Relaxed structures: GeSiCSn

In GeSiCSn, one C atom in 8 was replaced by B or N. All runs used one cell of 32 atoms, in which the atoms and the lattice relaxed.

GeSiCSn (I212121), relaxed in r2SCAN:
{"group": "I2_12_12_1", "cell": {"a": 5.165, "b": 5.355, "c": 10.365}, "sites": [["C", "4c", 0, 0.25, 0.6033], ["Ge", "4c", 0, 0.25, 0.1093], ["Si", "4b", 0.25, 0.4293, 0.5], ["Sn", "4a", 0.1883, 0, 0.75]]}

GeSiCSn (I212121), relaxed in r2SCAN+rVV10:
{"group": "I2_12_12_1", "cell": {"a": 5.153, "b": 5.344, "c": 10.333}, "sites": [["C", "4c", 0, 0.25, 0.3967], ["Ge", "4c", 0, 0.25, 0.8908], ["Si", "4b", 0.25, 0.0707, 0.5], ["Sn", "4a", 0.188, 0.5, 0.25]]}

B substituting for C in GeSiCSn (I212121), 1 in 8, relaxed in r2SCAN:
32
Lattice="-5.1995 -5.3508 0 -5.1579 5.3103 0 5.1787 0.0202 -10.4991" pbc="T T T"
Si 1.271 -2.299 -10.472
Si 3.897 -0.346 -10.472
C -2.595 -1.343 -9.399
C 2.584 -1.323 -9.418
Ge 0.005 1.333 -9.419
Ge -0.016 -3.998 -9.308
Sn -1.635 -2.675 -7.854
Sn -3.554 -0.01 -7.854
Sn 1.571 0.013 -7.92
Sn -1.561 2.653 -7.92
C -2.674 -4.01 -6.375
Ge -5.204 -1.345 -6.405
Ge 0.015 -1.341 -6.405
C -2.515 1.325 -6.375
Si -6.558 0.336 -5.297
Si -3.789 2.289 -5.297
Si -3.922 -3.049 -5.249
Si -1.267 0.364 -5.249
B -5.174 1.312 -4.182
C 0.005 1.333 -4.163
Ge -2.595 -1.343 -4.083
Ge -2.574 3.988 -4.118
Sn -6.167 -2.682 -2.632
Sn 0.978 -0.003 -2.632
Sn -4.22 -0.004 -2.544
Sn -6.127 2.629 -2.544
C -5.189 -1.371 -1.061
Ge -7.796 1.303 -1.136
Ge -2.551 1.321 -1.136
C -5.158 3.996 -1.061
Si -6.495 -0.409 -0.003
Si -3.852 3.034 -0.003

B substituting for C in GeSiCSn (I212121), 1 in 8, relaxed in PBEsol:
32
Lattice="-5.1881 -5.3559 0 -5.1442 5.313 0 5.1662 0.0214 -10.4234" pbc="T T T"
Si 1.267 -2.29 -10.394
Si 3.888 -0.356 -10.394
C 2.578 -1.323 -9.35
Ge 0.005 1.334 -9.375
C -2.589 -1.344 -9.328
Ge -0.016 -4.001 -9.249
Sn 1.571 0.013 -7.866
Sn -1.56 2.654 -7.866
Sn -1.643 -2.678 -7.795
Sn -3.535 -0.011 -7.795
C -2.675 -4.013 -6.334
Ge -5.194 -1.342 -6.345
Ge 0.017 -1.347 -6.345
C -2.502 1.324 -6.334
Si -6.546 0.352 -5.257
Si -3.776 2.272 -5.257
Si -3.915 -3.062 -5.211
Si -1.262 0.373 -5.211
Ge -2.589 -1.344 -4.065
B -5.161 1.312 -4.147
C 0.005 1.334 -4.132
Ge -2.567 3.99 -4.098
Sn -6.141 -2.684 -2.614
Sn 0.964 -0.004 -2.614
Sn -4.218 -0.004 -2.523
Sn -6.103 2.628 -2.523
C -5.178 -1.373 -1.056
Ge -7.78 1.301 -1.117
Ge -2.541 1.323 -1.117
C -5.143 3.998 -1.056
Si -6.483 -0.424 -0.005
Si -3.839 3.048 -0.005

B substituting for C in GeSiCSn (I212121), 1 in 8, relaxed in r2SCAN+rVV10:
32
Lattice="-5.1866 -5.3389 0 -5.1445 5.2979 0 5.1656 0.0205 -10.4681" pbc="T T T"
Si 1.268 -2.294 -10.44
Si 3.887 -0.345 -10.44
C -2.588 -1.34 -9.37
C 2.578 -1.319 -9.39
Ge 0.005 1.33 -9.394
Ge -0.016 -3.989 -9.28
Sn 1.568 0.013 -7.897
Sn -1.557 2.647 -7.897
Sn -1.633 -2.669 -7.83
Sn -3.543 -0.011 -7.83
C -2.669 -4.001 -6.358
Ge -5.191 -1.341 -6.386
Ge 0.014 -1.338 -6.386
C -2.507 1.321 -6.358
Si -6.542 0.336 -5.282
Si -3.779 2.282 -5.282
Si -3.912 -3.042 -5.233
Si -1.264 0.363 -5.233
B -5.16 1.309 -4.169
Ge -2.588 -1.34 -4.072
C 0.005 1.33 -4.15
Ge -2.567 3.979 -4.105
Sn -6.149 -2.676 -2.624
Sn 0.973 -0.004 -2.624
Sn -4.209 -0.004 -2.536
Sn -6.111 2.623 -2.536
C -5.176 -1.369 -1.059
Ge -7.778 1.299 -1.132
Ge -2.543 1.319 -1.132
C -5.144 3.987 -1.059
Si -6.479 -0.409 -0.004
Si -3.841 3.028 -0.004

B substituting for C in GeSiCSn (I212121), 1 in 8, relaxed in HSE06:
32
Lattice="-5.2003 -5.3556 0 -5.153 5.3096 0 5.1767 0.023 -10.4377" pbc="T T T"
Si 1.27 -2.294 -10.406
Si 3.895 -0.349 -10.406
C 2.582 -1.322 -9.354
Ge 0.006 1.333 -9.367
Ge -0.018 -3.999 -9.25
C -2.594 -1.345 -9.333
Sn 1.575 0.013 -7.872
Sn -1.564 2.654 -7.872
Sn -1.647 -2.678 -7.803
Sn -3.541 -0.011 -7.803
C -2.68 -4.013 -6.35
Ge -5.2 -1.345 -6.369
Ge 0.011 -1.345 -6.369
C -2.508 1.323 -6.35
Si -6.561 0.34 -5.266
Si -3.781 2.281 -5.266
Si -3.924 -3.061 -5.222
Si -1.264 0.372 -5.222
B -5.171 1.31 -4.166
Ge -2.594 -1.345 -4.067
C 0.006 1.333 -4.13
Ge -2.571 3.988 -4.098
Sn -6.158 -2.686 -2.615
Sn 0.97 -0.004 -2.615
Sn -4.232 -0.008 -2.525
Sn -6.11 2.628 -2.525
C -5.189 -1.378 -1.061
Ge -7.791 1.299 -1.129
Ge -2.55 1.321 -1.129
C -5.152 3.998 -1.061
Si -6.494 -0.422 -0.001
Si -3.847 3.042 -0.001

N substituting for C in GeSiCSn (I212121), 1 in 8, relaxed in r2SCAN:
32
Lattice="-5.1244 -5.3489 0 -5.092 5.3177 0 5.1082 0.0156 -10.5511" pbc="T T T"
Si 1.268 -2.282 -10.515
Si -1.288 -0.402 -10.526
Si 3.832 -0.369 -10.515
Si 1.296 3.069 -10.526
Ge -0.012 -4 -9.366
C -2.558 -1.341 -9.438
C 2.55 -1.326 -9.438
Ge 0.004 1.333 -9.435
Sn -1.609 -2.656 -7.895
Sn -3.507 -0.026 -7.895
Sn 1.582 0.033 -7.927
Sn -1.574 2.633 -7.927
Ge -5.098 -1.402 -6.453
Ge -0.018 -1.281 -6.453
C -2.571 -4.001 -6.379
C -2.545 1.319 -6.379
Si -6.338 0.358 -5.394
Si -3.87 2.278 -5.394
Si -3.827 -3.066 -5.245
Si -1.289 0.383 -5.245
N -5.104 1.318 -4.577
C 0.004 1.333 -4.173
Ge -2.542 3.992 -4.157
Ge -2.558 -1.341 -4.031
Sn -6.058 -2.655 -2.64
Sn 0.941 -0.027 -2.64
Sn -4.209 0.063 -2.527
Sn -5.999 2.572 -2.527
Ge -7.716 1.274 -1.117
Ge -2.492 1.361 -1.117
C -5.112 -1.366 -1.035
C -5.096 4.001 -1.035

N substituting for C in GeSiCSn (I212121), 1 in 8, relaxed in PBEsol:
32
Lattice="-5.1131 -5.3605 0 -5.0822 5.3306 0 5.0976 0.0149 -10.4555" pbc="T T T"
Si 1.27 -2.273 -10.425
Si -1.285 -0.415 -10.433
Si 3.82 -0.385 -10.425
Si 1.293 3.088 -10.433
Ge 0.004 1.336 -9.364
Ge -0.012 -4.009 -9.304
C -2.553 -1.344 -9.349
C 2.545 -1.329 -9.349
Sn 1.591 0.034 -7.855
Sn -1.584 2.639 -7.855
Sn -1.611 -2.665 -7.825
Sn -3.494 -0.023 -7.825
Ge -5.086 -1.406 -6.383
Ge -0.019 -1.282 -6.383
C -2.561 -4.011 -6.319
C -2.544 1.323 -6.319
Si -6.327 0.362 -5.336
Si -3.861 2.281 -5.336
Si -3.816 -3.084 -5.195
Si -1.29 0.397 -5.195
N -5.094 1.321 -4.491
C 0.004 1.336 -4.134
Ge -2.537 4.002 -4.128
Ge -2.553 -1.344 -4.007
Sn -6.034 -2.661 -2.616
Sn 0.929 -0.027 -2.616
Sn -4.205 0.062 -2.517
Sn -5.983 2.581 -2.517
Ge -7.698 1.277 -1.099
Ge -2.49 1.366 -1.099
C -5.101 -1.367 -1.033
C -5.086 4.01 -1.033

N substituting for C in GeSiCSn (I212121), 1 in 8, relaxed in r2SCAN+rVV10:
32
Lattice="-5.1113 -5.3372 0 -5.08 5.3071 0 5.0956 0.0151 -10.5157" pbc="T T T"
Si 1.265 -2.278 -10.482
Si -1.284 -0.4 -10.492
Si 3.823 -0.369 -10.482
Si 1.292 3.061 -10.492
C -2.552 -1.338 -9.407
C 2.544 -1.323 -9.407
Ge 0.004 1.331 -9.403
Ge -0.012 -3.992 -9.337
Sn -1.607 -2.652 -7.869
Sn -3.496 -0.024 -7.869
Sn 1.582 0.033 -7.9
Sn -1.574 2.628 -7.9
C -2.564 -3.993 -6.355
Ge -5.084 -1.398 -6.431
Ge -0.019 -1.278 -6.431
C -2.54 1.317 -6.355
Si -6.324 0.355 -5.372
Si -3.859 2.276 -5.372
Si -3.816 -3.058 -5.226
Si -1.287 0.382 -5.226
N -5.092 1.315 -4.548
C 0.004 1.331 -4.159
Ge -2.536 3.984 -4.142
Ge -2.552 -1.338 -4.018
Sn -6.04 -2.649 -2.631
Sn 0.936 -0.027 -2.631
Sn -4.2 0.066 -2.526
Sn -5.983 2.565 -2.526
Ge -7.696 1.272 -1.115
Ge -2.487 1.359 -1.115
C -5.099 -1.361 -1.035
C -5.085 3.992 -1.035

N substituting for C in GeSiCSn (I212121), 1 in 8, relaxed in HSE06:
32
Lattice="-5.123 -5.3435 0 -5.0915 5.3132 0 5.1072 0.0152 -10.4972" pbc="T T T"
Si 1.266 -2.27 -10.466
Si -1.289 -0.406 -10.473
Si 3.833 -0.379 -10.466
Si 1.297 3.07 -10.473
C -2.558 -1.34 -9.382
C 2.55 -1.324 -9.384
Ge 0.004 1.332 -9.387
Ge -0.012 -3.996 -9.327
Sn -1.615 -2.656 -7.858
Sn -3.5 -0.023 -7.858
Sn 1.592 0.033 -7.886
Sn -1.584 2.631 -7.886
C -2.569 -3.997 -6.353
Ge -5.096 -1.399 -6.421
Ge -0.019 -1.281 -6.421
C -2.546 1.318 -6.353
Si -6.336 0.362 -5.362
Si -3.871 2.272 -5.362
Si -3.825 -3.066 -5.217
Si -1.291 0.386 -5.217
N -5.103 1.317 -4.53
C 0.004 1.332 -4.143
Ge -2.542 3.989 -4.138
Ge -2.558 -1.34 -4.007
Sn -6.05 -2.653 -2.628
Sn 0.935 -0.027 -2.628
Sn -4.211 0.071 -2.51
Sn -5.996 2.563 -2.51
Ge -7.719 1.272 -1.108
Ge -2.488 1.362 -1.108
C -5.117 -1.363 -1.044
C -5.09 3.997 -1.044
